Relaxed structures: ScInN2

In ScInN2, one N atom in 16 (next to 2 In and 4 Sc) was replaced by C, O or Se. All runs used one cell of 32 atoms, in which the atoms and the lattice relaxed.

Se substituting for N (next to 2 In and 4 Sc) in ScInN2 (P4/mmm), 1 in 16, relaxed in PBEsol (VASP):
{"group": "I4/mmm", "cell": {"a": 9.254, "c": 9.36}, "sites": [["In", "4d", 0, 0.5, 0.25], ["In", "4e", 0, 0, 0.271], ["In", "8f", 0.25, 0.25, 0.25], ["N", "2b", 0, 0, 0.5], ["N", "4c", 0, 0.5, 0], ["N", "8h", 0.2455, 0.2455, 0.5], ["N", "16n", 0, 0.252, 0.2506], ["Sc", "8i", 0, 0.2732, 0], ["Sc", "8j", 0, 0.2478, 0.5], ["Se", "2a", 0, 0, 0]]}
